Relaxed structures: Ti2IrPtSi4

A uniaxial stress strained Ti2IrPtSi4 along [010]. Positive strain is tensile. Indices refer to the conventional cell of the ordered crystal (Pm). The atoms and the rest of the lattice relaxed, so that the only stress is the imposed one.

Ti2IrPtSi4 (Pm), relaxed in PBE (VASP):
{"group": "Pm", "cell": {"a": 4.677, "b": 3.849, "c": 6.506, "beta": 91.15}, "sites": [["Ir", "1b", 0.1095, 0.5, 0.8161], ["Pt", "1b", 0.3893, 0.5, 0.3182], ["Si", "1a", 0.1594, 0, 0.5565], ["Si", "1a", 0.3328, 0, 0.0354], ["Si", "1b", 0.6341, 0.5, 0.9551], ["Si", "1b", 0.8723, 0.5, 0.4599], ["Ti", "1a", 0.6428, 0, 0.6799], ["Ti", "1a", 0.8598, 0, 0.1788]]}

Ti2IrPtSi4 (Pm), -0.5% uniaxial strain along [010], relaxed in PBE (VASP):
{"group": "Pm", "cell": {"a": 4.683, "b": 3.83, "c": 6.518, "beta": 91.15}, "sites": [["Ir", "1b", 0.1102, 0.5, 0.8161], ["Pt", "1b", 0.3883, 0.5, 0.3185], ["Si", "1a", 0.1594, 0, 0.5566], ["Si", "1a", 0.3331, 0, 0.0359], ["Si", "1b", 0.6351, 0.5, 0.9548], ["Si", "1b", 0.8713, 0.5, 0.4597], ["Ti", "1a", 0.6425, 0, 0.6797], ["Ti", "1a", 0.8601, 0, 0.1786]]}

Ti2IrPtSi4 (Pm), +0.5% uniaxial strain along [010], relaxed in PBE (VASP):
{"group": "Pm", "cell": {"a": 4.67, "b": 3.869, "c": 6.494, "beta": 91.15}, "sites": [["Ir", "1b", 0.1089, 0.5, 0.8162], ["Pt", "1b", 0.39, 0.5, 0.318], ["Si", "1a", 0.1594, 0, 0.5563], ["Si", "1a", 0.3325, 0, 0.0347], ["Si", "1b", 0.6332, 0.5, 0.9555], ["Si", "1b", 0.8733, 0.5, 0.4602], ["Ti", "1a", 0.6432, 0, 0.68], ["Ti", "1a", 0.8595, 0, 0.1791]]}

Ti2IrPtSi4 (Pm), +1% uniaxial strain along [010], relaxed in PBE (VASP):
{"group": "Pm", "cell": {"a": 4.666, "b": 3.888, "c": 6.48, "beta": 91.16}, "sites": [["Ir", "1b", 0.108, 0.5, 0.8163], ["Pt", "1b", 0.3911, 0.5, 0.3179], ["Si", "1a", 0.1592, 0, 0.5563], ["Si", "1a", 0.3323, 0, 0.0343], ["Si", "1b", 0.6323, 0.5, 0.9556], ["Si", "1b", 0.8744, 0.5, 0.4602], ["Ti", "1a", 0.6433, 0, 0.68], ["Ti", "1a", 0.8593, 0, 0.1793]]}

Ti2IrPtSi4 (Pm), +1% uniaxial strain along [010], other dimensions held, relaxed in PBE (VASP):
{"group": "Pm", "cell": {"a": 4.677, "b": 3.888, "c": 6.505, "beta": 91.15}, "sites": [["Ir", "1b", 0.1076, 0.5, 0.8161], ["Pt", "1b", 0.3917, 0.5, 0.3179], ["Si", "1a", 0.1592, 0, 0.5568], ["Si", "1a", 0.3321, 0, 0.0344], ["Si", "1b", 0.6322, 0.5, 0.9555], ["Si", "1b", 0.8746, 0.5, 0.4602], ["Ti", "1a", 0.6431, 0, 0.68], ["Ti", "1a", 0.8595, 0, 0.1792]]}
